Relaxed structures: InGaAsSb

One point defect at a time was put into InGaAsSb: As-on-In antisite; In-on-Sb antisite; Sb interstitial. The perfect cell has 32 atoms. Its lattice was held, and the atoms relaxed.

InGaAsSb (I212121), relaxed in PBEsol:
{"group": "I2_12_12_1", "cell": {"a": 6.101, "b": 6.105, "c": 12.145}, "sites": [["As", "4b", 0.25, 0.0234, 0.5], ["Ga", "4c", 0, 0.25, 0.6153], ["In", "4c", 0, 0.25, 0.1175], ["Sb", "4a", 0.2252, 0.5, 0.75]]}

A neutral As-on-In antisite in InGaAsSb (I212121), 32-atom cell, relaxed in PBEsol:
32
Lattice="-6.101 -6.1047 0 -6.101 6.1047 0 -6.101 0 -12.1455" pbc="T T T"
As -10.692 -2.885 -12.107
As -13.712 -0.167 -12.107
As -15.253 1.526 -10.758
Ga -12.202 4.579 -10.787
Ga -12.202 -1.526 -10.719
In -9.152 1.526 -10.725
Sb -13.574 -3.063 -9.109
Sb -10.83 0.011 -9.109
Sb -4.688 0.017 -9.143
Sb -13.615 3.035 -9.143
In -9.174 -1.531 -7.497
Ga -12.223 1.517 -7.478
Ga -6.08 1.535 -7.478
In -9.129 4.583 -7.497
As -10.674 -3.199 -6.054
As -13.731 0.146 -6.054
As -7.61 0.131 -6.095
As -10.693 2.921 -6.095
Ga -9.152 1.526 -4.7
Ga -9.152 -4.579 -4.642
In -12.202 -1.526 -4.626
In -6.101 -1.526 -4.646
Sb -7.764 -3.047 -3.021
Sb -10.513 0.009 -3.039
Sb -4.438 -0.006 -3.021
Sb -7.79 3.043 -3.039
In -6.079 -4.569 -1.412
Ga -9.143 -1.517 -1.392
Ga -3.059 -1.536 -1.392
In -6.123 1.517 -1.412
As -1.529 -0.136 -0.015
As -4.572 3.188 -0.015

A neutral As-on-In antisite in InGaAsSb (I212121), 32-atom cell, relaxed in r2SCAN:
32
Lattice="-6.125 -6.1306 0 -6.125 6.1306 0 -6.125 0 -12.1826" pbc="T T T"
As -10.745 -2.875 -12.152
As -13.755 -0.19 -12.152
Ga -12.25 -1.533 -10.759
As -15.312 1.533 -10.8
In -9.187 1.533 -10.756
Ga -12.25 4.598 -10.812
Sb -4.704 0.022 -9.165
Sb -13.671 3.044 -9.165
Sb -13.626 -3.074 -9.137
Sb -10.874 0.009 -9.137
In -9.208 -1.534 -7.521
Ga -12.267 1.523 -7.501
Ga -6.108 1.542 -7.501
In -9.167 4.599 -7.521
As -10.718 -3.212 -6.077
As -13.781 0.146 -6.077
As -7.644 0.139 -6.108
As -10.731 2.927 -6.108
Ga -9.187 -4.598 -4.671
In -6.125 -1.533 -4.66
Ga -9.187 1.533 -4.702
In -12.25 -1.533 -4.636
Sb -7.799 -3.066 -3.039
Sb -10.555 0.008 -3.038
Sb -4.451 0 -3.039
Sb -7.82 3.058 -3.038
In -6.105 -4.58 -1.414
Ga -9.174 -1.532 -1.399
Ga -3.075 -1.533 -1.399
In -6.145 1.515 -1.414
As -1.532 -0.139 -0.012
As -4.593 3.204 -0.012

A neutral In-on-Sb antisite in InGaAsSb (I212121), 32-atom cell, relaxed in PBEsol:
32
Lattice="-6.101 -6.1047 0 -6.101 6.1047 0 -6.101 0 -12.1455" pbc="T T T"
As -10.652 -2.921 -12.129
Ga -12.155 4.606 -10.86
Ga -12.196 -1.557 -10.742
In -15.25 1.47 -10.704
In -9.151 1.508 -10.708
Sb -13.547 -3.099 -9.088
Sb -10.85 0 -9.109
In -4.833 0 -9.109
Sb -13.547 3.099 -9.13
In -9.151 -1.508 -7.51
Ga -12.196 1.557 -7.476
In -9.149 4.635 -7.515
Ga -6.053 1.498 -7.358
As -13.708 0.167 -6.071
As -10.652 2.921 -6.09
As -10.667 -3.143 -6.033
As -7.668 0.16 -6.041
Ga -9.137 -4.56 -4.672
In -6.117 -1.541 -4.688
In -12.199 -1.488 -4.61
Ga -9.186 1.528 -4.634
Sb -4.435 -0.015 -3.097
Sb -7.758 -3.052 -3.036
Sb -10.536 0.015 -2.976
Sb -7.778 3.052 -3.036
In -6.098 1.488 -1.463
In -6.117 -4.564 -1.384
Ga -9.137 -1.545 -1.401
Ga -3.085 -1.528 -1.439
As -7.607 -0.167 -0.002
As -1.567 -0.16 -0.031
As -4.566 3.143 -0.04

A neutral In-on-Sb antisite in InGaAsSb (I212121), 32-atom cell, relaxed in r2SCAN:
32
Lattice="-6.125 -6.1306 0 -6.125 6.1306 0 -6.125 0 -12.1826" pbc="T T T"
As -10.698 -2.926 -12.172
Ga -12.207 4.635 -10.889
Ga -12.242 -1.56 -10.773
In -15.311 1.477 -10.746
In -9.189 1.519 -10.744
Sb -13.602 3.109 -9.157
Sb -13.602 -3.109 -9.117
Sb -10.888 0 -9.137
In -4.842 0 -9.137
In -9.188 -1.519 -7.53
Ga -12.242 1.56 -7.501
In -9.186 4.653 -7.528
Ga -6.082 1.496 -7.385
As -10.712 -3.169 -6.053
As -13.758 0.169 -6.085
As -7.7 0.161 -6.056
As -10.698 2.926 -6.102
Ga -9.172 -4.581 -4.685
In -6.14 -1.546 -4.696
In -12.244 -1.5 -4.624
Ga -9.22 1.533 -4.646
Sb -4.451 -0.013 -3.104
Sb -7.792 -3.065 -3.046
Sb -10.576 0.013 -2.987
Sb -7.809 3.065 -3.046
In -6.119 1.5 -1.467
In -6.14 -4.585 -1.395
Ga -9.172 -1.55 -1.406
Ga -3.095 -1.533 -1.445
As -7.633 -0.169 -0.006
As -1.575 -0.161 -0.035
As -4.587 3.169 -0.038

A neutral Sb interstitial in InGaAsSb (I212121), 32-atom cell, relaxed in PBEsol:
33
Lattice="-6.101 -6.1047 0 -6.101 6.1047 0 -6.101 0 -12.1455" pbc="T T T"
As -11.54 2.399 -11.235
Ga -12.138 -1.459 -10.849
In -15.213 1.651 -10.697
Ga -12.243 4.624 -10.702
In -8.886 1.308 -10.492
Sb -13.462 -2.941 -9.151
Sb -4.709 0.075 -9.168
Sb -10.846 -0.017 -9.055
Sb -7.609 -2.863 -8.977
In -9.063 4.704 -7.615
Ga -12.222 1.639 -7.548
Ga -6.073 1.59 -7.507
In -9.289 -1.487 -7.29
As -10.532 2.959 -6.285
As -13.68 0.221 -6.115
As -7.598 0.221 -6.122
As -10.721 -3.232 -5.963
In -5.817 -1.37 -4.93
Ga -9.084 1.664 -4.769
Ga -9.025 -4.481 -4.653
In -12.17 -1.434 -4.675
Sb -7.52 -2.802 -3.308
Sb -10.534 0.208 -3.16
Sb -4.382 0.127 -3.053
Sb -7.813 3.228 -3.094
Ga -8.967 -1.233 -1.719
In -6.112 -4.405 -1.497
In -6.316 1.525 -1.539
Ga -3.041 -1.405 -1.393
Sb -3.521 2.532 -0.916
As -1.377 -0.127 -0.057
As -4.518 -2.842 -0.047
As -7.678 -0.102 -0.002

A neutral Sb interstitial in InGaAsSb (I212121), 32-atom cell, relaxed in r2SCAN:
33
Lattice="-6.125 -6.1306 0 -6.125 6.1306 0 -6.125 0 -12.1826" pbc="T T T"
As -11.584 2.499 -11.293
Ga -12.19 -1.477 -10.861
In -15.288 1.637 -10.749
Ga -12.362 4.662 -10.676
In -8.934 1.319 -10.569
Sb -13.531 -2.974 -9.184
Sb -4.734 0.074 -9.188
Sb -10.874 -0.013 -9.091
Sb -7.669 -2.916 -8.984
Ga -12.256 1.635 -7.568
In -9.098 4.718 -7.642
Ga -6.089 1.607 -7.525
In -9.318 -1.481 -7.317
As -10.58 2.982 -6.3
As -13.736 0.221 -6.134
As -7.621 0.234 -6.139
As -10.762 -3.225 -5.984
In -5.858 -1.385 -4.927
Ga -9.122 1.68 -4.794
Ga -9.078 -4.505 -4.678
In -12.228 -1.44 -4.678
Sb -7.533 -2.862 -3.318
Sb -10.552 0.199 -3.182
Sb -4.397 0.116 -3.066
Sb -7.829 3.216 -3.094
Ga -8.94 -1.223 -1.768
In -6.108 -4.458 -1.492
In -6.312 1.525 -1.528
Ga -3.049 -1.43 -1.41
Sb -3.559 2.64 -0.885
As -1.391 -0.149 -0.061
As -4.541 -2.848 -0.046
As -7.689 -0.111 -0.011
